Crystal record: AlSr2VO6 (P4/mmm)

This crystal was derived from ScPb2VO6 (P4/mmm; itself made from PbZrO3 by substitution) by replacing Pb by Sr, then replacing Sc by Al.

Method
Structure relaxed by PBE in the program VASP. Relaxed separately: the machine-learned potential PET-MAD-S 1.6.

Computing times, on virtual CPUs of a shared server
Method | k-points | One run
PBE (VASP) | 8×8×4 | 2.7 min on 1 CPU
TPSS (VASP) | 8×8×4 | 7 min on 1 CPU
PET-MAD-S 1.6 | n/a | under 1 s on 1 CPU
One run is the wall time to compute the 10-atom cell from scratch, at fixed geometry with those k-points, plus any analysis of its bands, orbitals and charges, which differs between methods.

A machine-learned potential finds that this structure, once disturbed, distorts and gains at least 13 meV per atom. The density of states is a broadened average over interpolated bands, and can be 20% or more from the value at the Fermi level itself.

Structure
The crystal is tetragonal (P4/mmm). Its primitive cell in fractional coordinates:
a, b, c = 3.838, 3.838, 7.711 Å; α, β, γ = 90°, 90°, 90°
O 0 0 0.24
O 0 0.5 0
O 0.5 0 0
O 0 0 0.76
O 0 0.5 0.5
O 0.5 0 0.5
Al 0 0 0.5
V 0 0 0
Sr 0.5 0.5 0.2647
Sr 0.5 0.5 0.7353

Properties
Property | PBE | PET-MAD-S 1.6
Formation energy (eV/atom) | −2.812 | n/a
Volume per atom (Å³) | 11.36 | 11.01
Bulk modulus (GPa) | n/a | 180
Density of states at E_F (states/eV per atom) | 0.09 | n/a

It has no band gap in PBE, and the states at the Fermi level are mainly O p and V d.

Stability
At 0 K, PET-MAD-S 1.6 finds it unstable, with imaginary vibration at the zone centre (down to 276i cm⁻¹).